Sn3Zn2O5 (R-3m)

This crystal was derived from Mg3Zn2O5 (R-3m; itself made from MgO by substitution) by replacing Mg by Sn.

Method
We optimised the atoms and lattice with plane-wave PBEsol, keeping the symmetry. For comparison we relaxed it with the machine-learned potential MACE-MPA-0.

Computing times, on virtual CPUs of a shared Intel Xeon (Granite Rapids) server
Method | k-points | One run
PBEsol | 12×12×12 | 1.9 min on 2 CPUs
r2SCAN+rVV10 | 12×12×12 | 2.7 min on 2 CPUs
HSEsol | 7×7×7 | 2.7 min on 6 CPUs
MACE-MPA-0 | n/a | under 1 s on 1 CPU
One run is the wall time to compute the 10-atom cell from scratch, at fixed geometry with those k-points, plus any analysis of its bands, orbitals and charges, which differs between methods.

A machine-learned potential finds that this structure, once disturbed, distorts and gains at least 277 meV per atom.

Structure
The crystal is trigonal, R-3m (No. 166, hexagonal axes), with a = 3.248 Å, c = 43.116 Å. Its sites are O 6c (0, 0, 0.2947), 6c (0, 0, 0.0902), 3b (0, 0, 1/2); Sn 3a (0, 0, 0), 6c (0, 0, 0.2044); Zn 6c (0, 0, 0.3978). Zn has 6 O at 2.18 Å; Sn has 6 O at 2.48 to 2.51 Å.

Properties
Property | Method and value
Formation energy (eV/atom) | PBEsol gives −0.966, MACE-MPA-0 gives −1.045
Volume per atom (Å³) | PBEsol gives 13.13, MACE-MPA-0 gives 13.97

It has no band gap in PBEsol.

Stability
At 0 K, MACE-MPA-0 finds it unstable, with imaginary vibration at the zone centre (down to 168i cm⁻¹).